Relaxed structures: CoTe2

In CoTe2, one Co atom in 8 was replaced by Ni, Zn or Cd. All runs used one cell of 24 atoms, in which the atoms and the lattice relaxed.

CoTe2 (Pnnm), relaxed in r2SCAN:
{"group": "Pnnm", "cell": {"a": 5.332, "b": 6.286, "c": 3.895}, "sites": [["Co", "2a", 0, 0, 0], ["Te", "4g", 0.2271, 0.6381, 0]]}

Ni substituting for Co in CoTe2 (Pnnm), 1 in 8, relaxed in PBEsol:
{"group": "C2/m", "cell": {"a": 10.53, "b": 15.468, "c": 8.142, "beta": 130.27}, "sites": [["Co", "2b", 0, 0.5, 0], ["Co", "4g", 0, 0.2506, 0], ["Co", "4h", 0, 0.1252, 0.5], ["Co", "4h", 0, 0.3741, 0.5], ["Ni", "2a", 0, 0, 0], ["Te", "4i", 0.0654, 0, 0.3633], ["Te", "4i", 0.0659, 0.5, 0.361], ["Te", "8j", 0.0656, 0.2501, 0.3605], ["Te", "8j", 0.2049, 0.375, 0.1392], ["Te", "8j", 0.2073, 0.127, 0.1415]]}

Ni substituting for Co in CoTe2 (Pnnm), 1 in 8, relaxed in r2SCAN:
{"group": "C2/m", "cell": {"a": 10.669, "b": 15.612, "c": 8.256, "beta": 130.21}, "sites": [["Co", "2b", 0, 0.5, 0], ["Co", "4g", 0, 0.2506, 0], ["Co", "4h", 0, 0.1263, 0.5], ["Co", "4h", 0, 0.3749, 0.5], ["Ni", "2a", 0, 0, 0], ["Te", "4i", 0.2019, 0.5, 0.6345], ["Te", "4i", 0.2056, 0, 0.6374], ["Te", "8j", 0.068, 0.3749, 0.8627], ["Te", "8j", 0.068, 0.1268, 0.8601], ["Te", "8j", 0.2055, 0.2499, 0.6379]]}

Zn substituting for Co in CoTe2 (Pnnm), 1 in 8, relaxed in PBEsol:
{"group": "C2/m", "cell": {"a": 10.594, "b": 15.575, "c": 8.206, "beta": 130.13}, "sites": [["Co", "2b", 0, 0.5, 0], ["Co", "4g", 0, 0.2523, 0], ["Co", "4h", 0, 0.1283, 0.5], ["Co", "4h", 0, 0.3734, 0.5], ["Te", "4i", 0.1922, 0.5, 0.6215], ["Te", "4i", 0.2026, 0, 0.6384], ["Te", "8j", 0.0666, 0.3757, 0.8622], ["Te", "8j", 0.0679, 0.1338, 0.8538], ["Te", "8j", 0.2061, 0.2504, 0.6388], ["Zn", "2a", 0, 0, 0]]}

Zn substituting for Co in CoTe2 (Pnnm), 1 in 8, relaxed in r2SCAN:
{"group": "C2/m", "cell": {"a": 10.743, "b": 15.727, "c": 8.321, "beta": 130.07}, "sites": [["Co", "2b", 0, 0.5, 0], ["Co", "4g", 0, 0.2525, 0], ["Co", "4h", 0, 0.1287, 0.5], ["Co", "4h", 0, 0.3738, 0.5], ["Te", "4i", 0.1922, 0.5, 0.6198], ["Te", "4i", 0.2032, 0, 0.636], ["Te", "8j", 0.0692, 0.3758, 0.8649], ["Te", "8j", 0.0704, 0.1336, 0.8555], ["Te", "8j", 0.2064, 0.2505, 0.6367], ["Zn", "2a", 0, 0, 0]]}

Cd substituting for Co in CoTe2 (Pnnm), 1 in 8, relaxed in PBEsol:
{"group": "C2/m", "cell": {"a": 10.661, "b": 15.71, "c": 8.255, "beta": 130.12}, "sites": [["Cd", "2a", 0, 0, 0], ["Co", "2b", 0, 0.5, 0], ["Co", "4g", 0, 0.2546, 0], ["Co", "4h", 0, 0.1294, 0.5], ["Co", "4h", 0, 0.3725, 0.5], ["Te", "4i", 0.1839, 0.5, 0.606], ["Te", "4i", 0.2004, 0, 0.639], ["Te", "8j", 0.066, 0.3762, 0.8621], ["Te", "8j", 0.0718, 0.1401, 0.8529], ["Te", "8j", 0.2061, 0.2506, 0.6382]]}

Cd substituting for Co in CoTe2 (Pnnm), 1 in 8, relaxed in r2SCAN:
{"group": "C2/m", "cell": {"a": 10.817, "b": 15.872, "c": 8.375, "beta": 130.08}, "sites": [["Cd", "2a", 0, 0, 0], ["Co", "2b", 0, 0.5, 0], ["Co", "4g", 0, 0.2548, 0], ["Co", "4h", 0, 0.1303, 0.5], ["Co", "4h", 0, 0.3729, 0.5], ["Te", "4i", 0.1837, 0.5, 0.6051], ["Te", "4i", 0.2011, 0, 0.6359], ["Te", "8j", 0.0688, 0.3762, 0.8651], ["Te", "8j", 0.0747, 0.1396, 0.8545], ["Te", "8j", 0.2065, 0.2507, 0.6359]]}
